Relaxed structures: Sc6Ru5Sn

Films of Sc6Ru5Sn with (001) faces were cut to different thicknesses. Each has the bulk's composition, and bare surfaces. Indices refer to the conventional cell of the ordered crystal (Immm). On the cubic axes of the simpler crystal in which Ru and Sn aren't told apart, (001) is of the type {110}. The in-plane lattice was held at the bulk's, and all atoms relaxed.

Sc6Ru5Sn (Immm), relaxed in PBEsol:
{"group": "Immm", "cell": {"a": 4.52, "b": 6.554, "c": 13.523}, "sites": [["Ru", "2b", 0, 0.5, 0.5], ["Ru", "4i", 0, 0, 0.1682], ["Ru", "4j", 0, 0.5, 0.1609], ["Sc", "4g", 0, 0.2262, 0], ["Sc", "8l", 0, 0.2619, 0.3259], ["Sn", "2c", 0, 0, 0.5]]}

Sc6Ru5Sn (Immm), relaxed in r2SCAN+D3(BJ):
{"group": "Immm", "cell": {"a": 4.536, "b": 6.575, "c": 13.568}, "sites": [["Ru", "2b", 0, 0.5, 0.5], ["Ru", "4i", 0, 0, 0.1682], ["Ru", "4j", 0, 0.5, 0.1607], ["Sc", "4g", 0, 0.2258, 0], ["Sc", "8l", 0, 0.2621, 0.3257], ["Sn", "2c", 0, 0, 0.5]]}

The (001) surface of Sc6Ru5Sn (Immm), 6.8 Å film, relaxed in r2SCAN:
12
Lattice="6.6147 0 0 0 4.5626 0 0 0 17.7119" pbc="T T F"
Sc 1.729 0 6.444
Sc 4.886 0 6.444
Ru 3.307 2.281 6.676
Ru 0 2.281 6.818
Sn 0 0 8.856
Ru 3.307 0 8.856
Sc 1.796 2.281 8.856
Sc 4.819 2.281 8.856
Ru 0 2.281 10.894
Ru 3.307 2.281 11.036
Sc 1.729 0 11.268
Sc 4.886 0 11.268

The (001) surface of Sc6Ru5Sn (Immm), 6.8 Å film, relaxed in PBEsol:
12
Lattice="6.554 0 0 0 4.5203 0 0 0 17.7119" pbc="T T F"
Sc 1.713 0 6.454
Sc 4.841 0 6.454
Ru 3.277 2.26 6.7
Ru 0 2.26 6.845
Sn 0 0 8.856
Ru 3.277 0 8.856
Sc 1.782 2.26 8.856
Sc 4.772 2.26 8.856
Ru 0 2.26 10.867
Ru 3.277 2.26 11.012
Sc 1.713 0 11.258
Sc 4.841 0 11.258

The (001) surface of Sc6Ru5Sn (Immm), 13.5 Å film, relaxed in r2SCAN:
24
Lattice="6.6147 0 0 0 4.5626 0 0 0 24.4755" pbc="T T F"
Sc 1.706 0 6.429
Sc 4.909 0 6.429
Ru 3.307 2.281 6.645
Ru 0 2.281 6.808
Sn 0 0 8.842
Ru 3.307 0 8.785
Sc 1.8 2.281 8.828
Sc 4.815 2.281 8.828
Ru 0 2.281 11.04
Ru 3.307 2.281 11.122
Sc 1.729 0 11.206
Sc 4.885 0 11.206
Sc 1.578 2.281 13.27
Sc 5.037 2.281 13.27
Ru 0 0 13.353
Ru 3.307 0 13.435
Sc 1.507 0 15.647
Sc 5.107 0 15.647
Sn 3.307 2.281 15.633
Ru 0 2.281 15.691
Ru 3.307 0 17.668
Ru 0 0 17.83
Sc 1.602 2.281 18.046
Sc 5.013 2.281 18.046

The (001) surface of Sc6Ru5Sn (Immm), 13.5 Å film, relaxed in PBEsol:
24
Lattice="6.554 0 0 0 4.5203 0 0 0 24.4755" pbc="T T F"
Sc 1.696 0 6.47
Sc 4.858 0 6.47
Ru 3.277 2.26 6.712
Ru 0 2.26 6.864
Ru 3.277 0 8.812
Sn 0 0 8.859
Sc 1.781 2.26 8.865
Sc 4.773 2.26 8.865
Ru 0 2.26 11.052
Ru 3.277 2.26 11.136
Sc 1.711 0 11.21
Sc 4.843 0 11.21
Ru 0 0 13.34
Sc 1.566 2.26 13.266
Sc 4.988 2.26 13.266
Ru 3.277 0 13.424
Sc 1.496 0 15.61
Sc 5.058 0 15.61
Sn 3.277 2.26 15.617
Ru 0 2.26 15.663
Ru 3.277 0 17.612
Ru 0 0 17.764
Sc 1.581 2.26 18.006
Sc 4.973 2.26 18.006

The (001) surface of Sc6Ru5Sn (Immm), 20.3 Å film, relaxed in r2SCAN:
36
Lattice="6.6147 0 0 0 4.5626 0 0 0 31.2391" pbc="T T F"
Sc 1.714 0 6.398
Sc 4.901 0 6.398
Ru 3.307 2.281 6.63
Ru 0 2.281 6.803
Sn 0 0 8.798
Ru 3.307 0 8.77
Sc 1.803 2.281 8.81
Sc 4.812 2.281 8.81
Ru 0 2.281 11.014
Ru 3.307 2.281 11.103
Sc 1.728 0 11.179
Sc 4.887 0 11.179
Sc 1.57 2.281 13.242
Sc 5.045 2.281 13.242
Ru 0 0 13.327
Ru 3.307 0 13.422
Sc 1.492 0 15.62
Sc 5.123 0 15.62
Ru 0 2.281 15.62
Sn 3.307 2.281 15.62
Ru 3.307 0 17.817
Ru 0 0 17.912
Sc 1.57 2.281 17.997
Sc 5.045 2.281 17.997
Sc 1.728 0 20.06
Sc 4.887 0 20.06
Ru 3.307 2.281 20.136
Ru 0 2.281 20.225
Sn 0 0 22.441
Sc 1.803 2.281 22.429
Sc 4.812 2.281 22.429
Ru 3.307 0 22.469
Ru 0 2.281 24.436
Ru 3.307 2.281 24.609
Sc 1.714 0 24.841
Sc 4.901 0 24.841

The (001) surface of Sc6Ru5Sn (Immm), 20.3 Å film, relaxed in PBEsol:
36
Lattice="6.554 0 0 0 4.5203 0 0 0 31.2391" pbc="T T F"
Sc 1.704 0 6.466
Sc 4.85 0 6.466
Ru 3.277 2.26 6.721
Ru 0 2.26 6.885
Sn 0 0 8.843
Ru 3.277 0 8.828
Sc 1.784 2.26 8.874
Sc 4.77 2.26 8.874
Ru 0 2.26 11.055
Ru 3.277 2.26 11.146
Sc 1.709 0 11.212
Sc 4.845 0 11.212
Ru 0 0 13.346
Sc 1.559 2.26 13.266
Sc 4.995 2.26 13.266
Ru 3.277 0 13.441
Sc 1.484 0 15.62
Sc 5.07 0 15.62
Ru 0 2.26 15.62
Sn 3.277 2.26 15.62
Ru 3.277 0 17.798
Ru 0 0 17.893
Sc 1.559 2.26 17.973
Sc 4.995 2.26 17.973
Sc 1.709 0 20.027
Sc 4.845 0 20.027
Ru 3.277 2.26 20.093
Ru 0 2.26 20.184
Sn 0 0 22.396
Ru 3.277 0 22.411
Sc 1.784 2.26 22.365
Sc 4.77 2.26 22.365
Ru 0 2.26 24.354
Ru 3.277 2.26 24.518
Sc 1.704 0 24.773
Sc 4.85 0 24.773

The (001) surface of Sc6Ru5Sn (Immm), 20.3 Å film, relaxed in r2SCAN+D3(BJ):
36
Lattice="6.575 0 0 0 4.5363 0 0 0 31.2391" pbc="T T F"
Sc 1.699 0 6.422
Sc 4.876 0 6.422
Ru 3.288 2.268 6.658
Ru 0 2.268 6.828
Sn 0 0 8.826
Ru 3.288 0 8.804
Sc 1.79 2.268 8.84
Sc 4.785 2.268 8.84
Ru 0 2.268 11.034
Ru 3.288 2.268 11.126
Sc 1.715 0 11.197
Sc 4.86 0 11.197
Ru 0 0 13.338
Sc 1.563 2.268 13.255
Sc 5.012 2.268 13.255
Ru 3.288 0 13.436
Sc 1.485 0 15.62
Sc 5.09 0 15.62
Ru 0 2.268 15.62
Sn 3.288 2.268 15.62
Ru 3.288 0 17.804
Ru 0 0 17.902
Sc 1.563 2.268 17.984
Sc 5.012 2.268 17.984
Sc 1.715 0 20.042
Sc 4.86 0 20.042
Ru 3.288 2.268 20.113
Ru 0 2.268 20.205
Sn 0 0 22.413
Ru 3.288 0 22.435
Sc 1.79 2.268 22.399
Sc 4.785 2.268 22.399
Ru 0 2.268 24.411
Ru 3.288 2.268 24.581
Sc 1.699 0 24.817
Sc 4.876 0 24.817
